B4AsP3 (P-43m)

This crystal was modelled from BP (F-43m) by replacing 25% of the P by As in an ordered pattern.

How was it computed?
PBEsol: plane-wave DFT (VASP), gave the structure
MACE-MPA-0: machine-learned potential, relaxed for itself
r2SCAN: meta-GGA DFT (VASP), relaxed for itself

Computing times, on virtual CPUs of a shared Intel Xeon server
Method | k-points | One run
PBEsol (VASP) | 6×6×6 | 16 s on 1 CPU
r2SCAN (VASP) | 6×6×6 | 54 s on 1 CPU
MACE-MPA-0 | n/a | under 1 s on 1 CPU
One run is the wall time to compute the 8-atom cell from scratch, at fixed geometry with those k-points, plus any analysis of its bands, orbitals and charges, which differs between methods.

The formation energy's elemental references include orthorhombic P.

What does the calculation predict?
Property | Method and value
Band gap (eV) | PBEsol gives 1.02, r2SCAN gives 1.39
Formation energy (eV/atom) | PBEsol gives −0.322, MACE-MPA-0 gives −0.310, r2SCAN gives −0.385
Volume per atom (Å³) | PBEsol gives 12.04, MACE-MPA-0 gives 12.15, r2SCAN gives 12.12
Bulk modulus (GPa) | PBEsol gives 162, MACE-MPA-0 gives 174, r2SCAN gives 163

In PBEsol the gap is direct in this ordered cell; the valence edge is mainly B p and P p; the conduction edge is mainly B p and As s. The tight-binding model GFN1-xTB disagrees on the band gap, giving 1.84 eV.

What is known of its stability?
At 0 K, PBEsol finds no imaginary vibration at the zone centre. Its PBEsol energy of mixing from BP and BAs in the F-43m structure is +12 meV/atom.

Where are the atoms?
The crystal is cubic (P-43m). Its primitive cell in fractional coordinates:
a, b, c = 4.584, 4.584, 4.584 Å; α, β, γ = 90°, 90°, 90°
B 0.0065 0.0065 0.0065
B 0.0065 0.4935 0.4935
B 0.4935 0.0065 0.4935
B 0.4935 0.4935 0.0065
As 0.75 0.75 0.75
P 0.75 0.25 0.25
P 0.25 0.75 0.25
P 0.25 0.25 0.75